Relaxed structures: Sc4Zr5

In Sc4Zr5, one Zr atom in 15 (next to 4 Sc and 8 Zr) was replaced by Mo or Hf. All runs used one cell of 27 atoms, in which the atoms and the lattice relaxed.

Sc4Zr5 (I4/mmm), relaxed in vdW-DF3-opt1 (Quantum ESPRESSO):
{"group": "I4/mmm", "cell": {"a": 9.539, "c": 4.468}, "sites": [["Sc", "8i", 0, 0.3261, 0], ["Zr", "2a", 0, 0, 0], ["Zr", "8h", 0.1649, 0.1649, 0.5]]}

Sc4Zr5 (I4/mmm), relaxed in r2SCAN+SOC (our DFT code):
{"group": "I4/mmm", "cell": {"a": 9.696, "c": 4.561}, "sites": [["Sc", "8i", 0, 0.3255, 0], ["Zr", "2a", 0, 0, 0], ["Zr", "8h", 0.1635, 0.1635, 0.5]]}

Sc4Zr5 (I4/mmm), relaxed in HSE06 (our DFT code):
{"group": "I4/mmm", "cell": {"a": 9.743, "c": 4.576}, "sites": [["Sc", "8i", 0, 0.3245, 0], ["Zr", "2a", 0, 0, 0], ["Zr", "8h", 0.161, 0.161, 0.5]]}

Mo substituting for Zr (next to 4 Sc and 8 Zr) in Sc4Zr5 (I4/mmm), 1 in 15, relaxed in r2SCAN (our DFT code):
{"group": "I4/mmm", "cell": {"a": 9.728, "c": 13.352}, "sites": [["Mo", "2a", 0, 0, 0], ["Sc", "8i", 0, 0.3231, 0], ["Sc", "16n", 0, 0.3255, 0.3323], ["Zr", "4e", 0, 0, 0.3306], ["Zr", "8h", 0.1621, 0.1621, 0.5], ["Zr", "16m", 0.1606, 0.1606, 0.1603]]}

Mo substituting for Zr (next to 4 Sc and 8 Zr) in Sc4Zr5 (I4/mmm), 1 in 15, relaxed in PBEsol (our DFT code):
{"group": "I4/mmm", "cell": {"a": 9.528, "c": 13.233}, "sites": [["Mo", "2a", 0, 0, 0], ["Sc", "8i", 0, 0.3199, 0], ["Sc", "16n", 0, 0.3266, 0.333], ["Zr", "4e", 0, 0, 0.331], ["Zr", "8h", 0.1631, 0.1631, 0.5], ["Zr", "16m", 0.1628, 0.1628, 0.1631]]}

Mo substituting for Zr (next to 4 Sc and 8 Zr) in Sc4Zr5 (I4/mmm), 1 in 15, relaxed in vdW-DF3-opt1 (Quantum ESPRESSO):
{"group": "I4/mmm", "cell": {"a": 9.518, "c": 13.241}, "sites": [["Mo", "2a", 0, 0, 0], ["Sc", "8i", 0, 0.3194, 0], ["Sc", "16n", 0, 0.3271, 0.3332], ["Zr", "4e", 0, 0, 0.331], ["Zr", "8h", 0.1634, 0.1634, 0.5], ["Zr", "16m", 0.1634, 0.1634, 0.1637]]}

Mo substituting for Zr (next to 4 Sc and 8 Zr) in Sc4Zr5 (I4/mmm), 1 in 15, relaxed in r2SCAN+SOC (our DFT code):
{"group": "I4/mmm", "cell": {"a": 9.728, "c": 13.359}, "sites": [["Mo", "2a", 0, 0, 0], ["Sc", "8i", 0, 0.3231, 0], ["Sc", "16n", 0, 0.3255, 0.3323], ["Zr", "4e", 0, 0, 0.3307], ["Zr", "8h", 0.162, 0.162, 0.5], ["Zr", "16m", 0.1604, 0.1604, 0.1604]]}

Mo substituting for Zr (next to 4 Sc and 8 Zr) in Sc4Zr5 (I4/mmm), 1 in 15, relaxed in HSE06 (our DFT code):
{"group": "I4/mmm", "cell": {"a": 9.785, "c": 13.35}, "sites": [["Mo", "2a", 0, 0, 0], ["Sc", "8i", 0, 0.324, 0], ["Sc", "16n", 0, 0.3244, 0.3323], ["Zr", "4e", 0, 0, 0.3308], ["Zr", "8h", 0.1611, 0.1611, 0.5], ["Zr", "16m", 0.1578, 0.1578, 0.1579]]}

Hf substituting for Zr (next to 4 Sc and 8 Zr) in Sc4Zr5 (I4/mmm), 1 in 15, relaxed in r2SCAN (our DFT code):
{"group": "I4/mmm", "cell": {"a": 9.704, "c": 13.648}, "sites": [["Hf", "2a", 0, 0, 0], ["Sc", "8i", 0, 0.3248, 0], ["Sc", "16n", 0, 0.3255, 0.3331], ["Zr", "4e", 0, 0, 0.3338], ["Zr", "8h", 0.1637, 0.1637, 0.5], ["Zr", "16m", 0.1626, 0.1626, 0.1655]]}

Hf substituting for Zr (next to 4 Sc and 8 Zr) in Sc4Zr5 (I4/mmm), 1 in 15, relaxed in PBEsol (our DFT code):
{"group": "I4/mmm", "cell": {"a": 9.545, "c": 13.395}, "sites": [["Hf", "2a", 0, 0, 0], ["Sc", "8i", 0, 0.3252, 0], ["Sc", "16n", 0, 0.3257, 0.3332], ["Zr", "4e", 0, 0, 0.3338], ["Zr", "8h", 0.1646, 0.1646, 0.5], ["Zr", "16m", 0.1638, 0.1638, 0.1658]]}

Hf substituting for Zr (next to 4 Sc and 8 Zr) in Sc4Zr5 (I4/mmm), 1 in 15, relaxed in vdW-DF3-opt1 (Quantum ESPRESSO):
{"group": "I4/mmm", "cell": {"a": 9.54, "c": 13.386}, "sites": [["Hf", "2a", 0, 0, 0], ["Sc", "8i", 0, 0.3255, 0], ["Sc", "16n", 0, 0.326, 0.3332], ["Zr", "4e", 0, 0, 0.3338], ["Zr", "8h", 0.1649, 0.1649, 0.5], ["Zr", "16m", 0.164, 0.164, 0.1658]]}

Hf substituting for Zr (next to 4 Sc and 8 Zr) in Sc4Zr5 (I4/mmm), 1 in 15, relaxed in r2SCAN+SOC (our DFT code):
{"group": "I4/mmm", "cell": {"a": 9.701, "c": 13.656}, "sites": [["Hf", "2a", 0, 0, 0], ["Sc", "8i", 0, 0.3247, 0], ["Sc", "16n", 0, 0.3256, 0.3332], ["Zr", "4e", 0, 0, 0.3337], ["Zr", "8h", 0.1634, 0.1634, 0.5], ["Zr", "16m", 0.1624, 0.1624, 0.1655]]}

Hf substituting for Zr (next to 4 Sc and 8 Zr) in Sc4Zr5 (I4/mmm), 1 in 15, relaxed in HSE06 (our DFT code):
{"group": "I4/mmm", "cell": {"a": 9.755, "c": 13.7}, "sites": [["Hf", "2a", 0, 0, 0], ["Sc", "8i", 0, 0.3239, 0], ["Sc", "16n", 0, 0.3245, 0.3332], ["Zr", "4e", 0, 0, 0.3335], ["Zr", "8h", 0.1609, 0.1609, 0.5], ["Zr", "16m", 0.1601, 0.1601, 0.1655]]}
